Relaxed structures: Hg2GeO4

Sheets with different numbers of (010) layers were taken from layered Hg2GeO4, stacked as in the bulk. Each sheet stands free in vacuum, and its atoms and in-plane lattice relaxed.

A sheet of Hg2GeO4 (Fddd), 1 layer, unstable to distortion according to a learned potential, relaxed in PBE+D3(BJ) (Quantum ESPRESSO):
7
Lattice="6.3966 0.3083 0 -2.8779 5.0424 0 0 0 15.2776" pbc="T T F"
O 4.641 1.49 6.513
O -1.123 3.861 6.513
Hg 3.198 0.154 6.673
Ge -1.439 2.521 7.639
Hg 1.759 2.675 8.604
O -0.125 2.112 8.765
O 3.643 3.238 8.765
